Monoclinic In3YSb2Se6 from first principles

In3YSb2Se6 was built from InBiTe2 (R3m) by replacing Bi by Y, then replacing 66.7% of the Y by Sb in an ordered pattern, then replacing Te by Se.

Method
The geometry is from HSE06 (our DFT code, 420 eV cutoff) under symmetry constraints. Values from r2SCAN (our DFT code) and the machine-learned potential MACE-MPA-0 follow a separate relaxation.

Computing times, on virtual CPUs of a shared AMD EPYC server
Method | k-points | One run
HSE06 (our DFT code) | 3×3×2 | 87 s on 2 CPUs
r2SCAN (our DFT code) | 4×4×3 | 1.9 min on 1 CPU
revTPSS (VASP) | 4×4×3 | not given
rMS-RPBEl (VASP) | 4×4×3 | not given
PBE0-1/3 (VASP) | 2×2×2 | not given
MACE-MPA-0 | n/a | under 1 s on 1 CPU
One run is the wall time to compute the 12-atom cell from scratch, at fixed geometry with those k-points, plus any analysis of its bands, orbitals and charges, which differs between methods. Semilocal runs correct the energies, forces and stresses of HSE06 (our DFT code) for a coarse k-mesh, and a single run's time leaves them out.

Spin-orbit coupling is left out of the properties listed below, though the crystal holds Sb. The HSE06 k-mesh is coarse, which can put its gap about 0.05 eV off.

Properties
Band gap (eV): HSE06 gives 1.37, r2SCAN gives 1.16
Formation energy (eV/atom): HSE06 gives −0.670, r2SCAN gives −0.699, MACE-MPA-0 gives −0.617
Volume per atom (Å³): HSE06 gives 29.59, r2SCAN gives 29.63, MACE-MPA-0 gives 29.67
Bulk modulus (GPa): MACE-MPA-0 gives 27
Harmonic-mean hole mass (m_e): r2SCAN gives 0.99
Shear modulus (GPa): MACE-MPA-0 gives 13

Local-orbital LDA in the program CP2K disagrees on the harmonic-mean hole mass, giving 0.25 m_e. PBEsol in our DFT code disagrees on the harmonic-mean hole mass, giving 0.27 m_e.

Stability
At 0 K, HSE06 finds no imaginary vibration at the zone centre.

Structure
The crystal is monoclinic, Cm (No. 8), with a = 7.105 Å, b = 12.309 Å, c = 8.457 Å, β = 106.3°. Its sites are In 4b (0.013, 0.1680, 0.544), 2a (0.519, 0, 0.548); Se 2a (0.735, 0, 0.184), 4b (0.224, 0.1699, 0.184), 4b (0.422, 0.1626, 0.777), 2a (0.933, 0, 0.778); Sb 4b (0.336, 0.3335, 0.005); Y 2a (0.327, 0, 0.981).